Trigonal MgZn2Ga2O6 from first principles

MgZn2Ga2O6 was built from MgZn2In2O6 (R3m; itself made from Zn3In2O6 by substitution) by replacing In by Ga.

Method
We optimised the atoms and lattice with plane-wave r2SCAN in our DFT code, keeping the symmetry. We then ran the hybrid HSE06 (our DFT code) and PBEsol+U (VASP; U = 7.5 eV on Zn d) on the result. For comparison we relaxed it with PBEsol (our DFT code).

Computing times, on virtual CPUs of a shared AMD EPYC server
Method | k-points | One run
r2SCAN (our DFT code) | 8×8×8 | 78 s on 1 CPU
PBEsol (our DFT code) | 8×8×8 | 48 s on 1 CPU
PBEsol+U (VASP) | 8×8×8 | not given
r2SCAN+D3(BJ) (our DFT code) | 8×8×8 | 44 s on 1 CPU
TASK (VASP) | 8×8×8 | not given
HISS (our DFT code) | 5×5×5 | 47 s on 2 CPUs
HSE06 (our DFT code) | 5×5×5 | 40 s on 2 CPUs
One run is the wall time to compute the 11-atom cell from scratch, at fixed geometry with those k-points, plus any analysis of its bands, orbitals and charges, which differs between methods.

Structure
Trigonal, R3m (No. 160, hexagonal axes), with a = 3.191 Å, c = 41.320 Å
O 3a (0, 0, 0.9120), 3a (0, 0, 0.0847), 3a (0, 0, 0.1969), 3a (0, 0, 0.8153), 3a (0, 0, 0.3093), 3a (0, 0, 0.6887)
Mg 3a (0, 0, 0.7364)
Zn 3a (0, 0, 0.2618), 3a (0, 0, 0.1324)
Ga 3a (0, 0, 0.9989), 3a (0, 0, 0.8638)

Mg has 4 O at 1.94 to 1.97 Å; Zn has 4 O at 1.96 to 1.97 Å.

Stability
At 0 K, r2SCAN finds no imaginary vibration at the zone centre.

Properties
Property | Method and value
Band gap (eV) | r2SCAN gives 2.01, HSE06 gives 3.27, PBEsol gives 1.41, PBEsol+U gives 2.07
Formation energy (eV/atom) | r2SCAN gives −2.023, PBEsol gives −1.864
Volume per atom (Å³) | r2SCAN gives 11.04, PBEsol gives 11.09
Mean static permittivity | r2SCAN gives 11.1, PBEsol gives 11.8
Bulk modulus (GPa) | PBEsol gives 163
Harmonic-mean electron mass (m_e) | r2SCAN gives 0.256, PBEsol gives 0.221, PBEsol+U gives 0.238

In r2SCAN the gap is direct; the valence edge is mainly O p and Zn d; the conduction edge is mainly Ga s and O s. The hybrid HISS in our DFT code disagrees on the band gap, giving 4.25 eV.